Relaxed structures: TaWC2

One point defect at a time was put into TaWC2: W vacancy; Ta-on-W antisite. The perfect cell has 32 atoms. Its lattice was held, and the atoms relaxed.

A neutral W vacancy in TaWC2 (P-6m2), 32-atom cell, relaxed in PBEsol (VASP):
{"group": "P-6m2", "cell": {"a": 7.287, "c": 8.626}, "sites": [["C", "1e", "2/3", "1/3", 0], ["C", "1f", "2/3", "1/3", 0.5], ["C", "2g", 0, 0, 0.2587], ["C", "3j", 0.1646, 0.3293, 0], ["C", "3k", 0.1783, 0.3566, 0.5], ["C", "6n", 0.5002, 0.0003, 0.2496], ["Ta", "2i", "2/3", "1/3", 0.2536], ["Ta", "6n", 0.164, 0.3281, 0.2504], ["W", "1a", 0, 0, 0], ["W", "3j", 0.5, 0, 0], ["W", "3k", 0.0048, 0.5024, 0.5]]}

A neutral Ta-on-W antisite in TaWC2 (P-6m2), 32-atom cell, relaxed in PBEsol (VASP):
{"group": "P-6m2", "cell": {"a": 7.287, "c": 8.626}, "sites": [["C", "1e", "2/3", "1/3", 0], ["C", "1f", "2/3", "1/3", 0.5], ["C", "2g", 0, 0, 0.2489], ["C", "3j", 0.1666, 0.3331, 0], ["C", "3k", 0.1686, 0.3373, 0.5], ["C", "6n", 0.5001, 0.0002, 0.2499], ["Ta", "1b", 0, 0, 0.5], ["Ta", "2i", "2/3", "1/3", 0.2502], ["Ta", "6n", 0.1672, 0.3344, 0.2489], ["W", "1a", 0, 0, 0], ["W", "3j", 0.5004, 0.0008, 0], ["W", "3k", 0.0003, 0.5001, 0.5]]}
